Crystal record: Np4O4I3Br (I4mm)

Np4O4I3Br was derived from NpOI (P4/nmm) by replacing 25% of the I by Br in an ordered pattern.

How was it computed?
Structure relaxed by rev-vdW-DF2 in the program VASP.

Computing times, on virtual CPUs of a shared AMD EPYC server
Method | k-points | One run
rev-vdW-DF2 (VASP) | 6×6×6 | 6.9 min on 16 CPUs
One run is the wall time to compute the 12-atom cell from scratch, at fixed geometry with those k-points, plus any analysis of its bands, orbitals and charges, which differs between methods.

rev-vdW-DF2 often misses the gap of magnetic compounds like this one. The formation energy's elemental references include the Br2 molecule and the I2 molecule. In compounds of U, Np and Pu the orbital moment opposes the spin and is usually the larger, so a spin moment doesn't compare with a measured moment. A false metallic state tends to favour parallel spins. Real UO2, for one, is an antiferromagnet, and NpO2 and PuO2 have no ordered moment. Spin-orbit coupling is left out of the properties listed below, though it is strong in a 5f shell. rev-vdW-DF2: Without a Hubbard U, the 5f levels lie too near the Fermi level. The spins were started parallel, and another order may lie lower.

Where are the atoms?
The crystal is tetragonal (I4mm). Its primitive cell in POSCAR format:
Np4O4I3Br
1.0
-3.9575 3.9575 0
-3.9575 -3.9575 0
3.9575 0 8.9105
O Br I Np
4 1 3 4
Direct
0.9986 0.9986 0.9977
0.4991 0.4991 0.9977
0.9986 0.4991 0.9977
0.4991 0.9986 0.9977
0.0948 0.0948 0.6895
0.5808 0.5808 0.6615
0.4174 0.9174 0.3348
0.9174 0.4174 0.3348
0.8148 0.8148 0.1297
0.3145 0.3145 0.1289
0.6825 0.1825 0.8649
0.1825 0.6825 0.8649

What does the calculation predict?
Formation energy (eV/atom): rev-vdW-DF2 gives −2.312
Spin moment per atom (μB): rev-vdW-DF2 gives 1.33
Volume per atom (Å³): rev-vdW-DF2 gives 23.26